Computed properties of Y2Se3 (Ia-3)

Y2Se3 was built from Y2O3 (Ia-3) by replacing O by Se.

r2SCAN: meta-GGA DFT (VASP), gave the structure
HSE06: hybrid DFT (VASP), at the r2SCAN geometry
PBEsol: plane-wave DFT (VASP), relaxed for itself
MACE-MPA-0: machine-learned potential, relaxed for itself

Computing times, on virtual CPUs of a shared Intel Xeon server
Method | k-points | One run
r2SCAN (VASP) | 2×2×2 | 11 min on 16 CPUs
PBEsol (VASP) | 2×2×2 | 6.5 min on 16 CPUs
rMS-RPBEl (VASP) | 2×2×2 | 9.9 min on 12 CPUs
HSE06 (VASP) | 1×1×1 | 7.1 min on 12 CPUs
MACE-MPA-0 | n/a | 1.2 s on 1 CPU
One run is the wall time to compute the 40-atom cell from scratch, at fixed geometry with those k-points, plus any analysis of its bands, orbitals and charges, which differs between methods.

Cubic, Ia-3 (No. 206), with a = 13.252 Å
Se 48e (0.1059, 0.3379, 0.1163)
Y 8b (1/4, 1/4, 1/4), 24d (0, 1/4, 0.4497)

Y has 6 Se at 2.85 to 2.88 Å.

Band gap (eV): r2SCAN gives 2.21, HSE06 gives 2.72, PBEsol gives 1.66
Formation energy (eV/atom): r2SCAN gives −2.199, PBEsol gives −1.880, MACE-MPA-0 gives −1.892
Volume per atom (Å³): r2SCAN gives 29.09, PBEsol gives 28.05, MACE-MPA-0 gives 29.52
Bulk modulus (GPa): MACE-MPA-0 gives 49
Harmonic-mean electron mass (m_e): r2SCAN gives 0.576, PBEsol gives 0.534
Harmonic-mean hole mass (m_e): r2SCAN gives 0.65, PBEsol gives 0.57

In r2SCAN the gap is direct; the valence edge is mainly Se p; the conduction edge is mainly Y d.

At 0 K, MACE-MPA-0 finds no imaginary vibration at the zone centre.